Crystal record: CuCAsS (R3m)

CuCAsS was modelled from CuCNS (R3m) by replacing N by As.

Structure relaxed by HSE06 in the program VASP. Also run on that structure: RPA@r2SCAN (VASP). Relaxed separately: r2SCAN (VASP) and the machine-learned potential PET-OMat-S.

Computing times, on virtual CPUs of a shared Intel Xeon server
Method | k-points | One run
HSE06 (VASP) | 6×6×6 | not given
r2SCAN (VASP) | 7×7×7 | not given
mBEEF (VASP) | 7×7×7 | not given
MS2 (GPAW) | 7×7×7 | 4.2 min on 4 CPUs
r2SCANh (VASP) | 4×4×4 | not given
RPA@r2SCAN (VASP) | n/a | not given
PET-OMat-S | n/a | under 1 s on 1 CPU
One run is the wall time to compute the 4-atom cell from scratch, at fixed geometry with those k-points, plus any analysis of its bands, orbitals and charges, which differs between methods. Semilocal runs correct the energies, forces and stresses of HSE06 (VASP) for a coarse k-mesh, and a single run's time leaves them out. The RPA's time for a cell covers about twenty starts of its program, on the primitive cell and several k-meshes, which count as one run.

A machine-learned potential finds that this structure, once disturbed, distorts and gains at least 253 meV per atom. The formation energy's elemental references include diamond-cubic C and the S8 molecule. The RPA's numerical error is about 5 meV per atom in a crystal with a clear gap and 15 in one without, or at times three times that, so it doesn't resolve smaller differences.

data_CuCAsS
_symmetry_space_group_name_H-M 'R3m'
_symmetry_Int_Tables_number 160
_cell_length_a 3.982
_cell_length_b 3.982
_cell_length_c 18.822
_cell_angle_alpha 90
_cell_angle_beta 90
_cell_angle_gamma 120
loop_
_atom_site_label
_atom_site_fract_x
_atom_site_fract_y
_atom_site_fract_z
C1 0 0 0.2024
As1 0 0 0.1145
S1 0 0 0.2908
Cu1 0 0 0.9846

Cu has 1 As at 2.45 and 3 S at 2.35 Å.

Property | HSE06 | r2SCAN | RPA@r2SCAN | PET-OMat-S
Band gap (eV) | 1.13 | 0.28 | n/a | n/a
Formation energy (eV/atom) | 0.675 | 0.650 | 0.628 | 0.664
Volume per atom (Å³) | 21.53 | 20.63 | n/a | 20.79
Highest TO phonon at Γ (cm⁻¹) | n/a | n/a | n/a | 1259

In HSE06 the valence edge is mainly S p, Cu d and As p.

At 0 K, PBEsol in the program GPAW finds it unstable, with imaginary vibration at the zone centre (down to 66i cm⁻¹). In HSE06 it is unstable against its elements.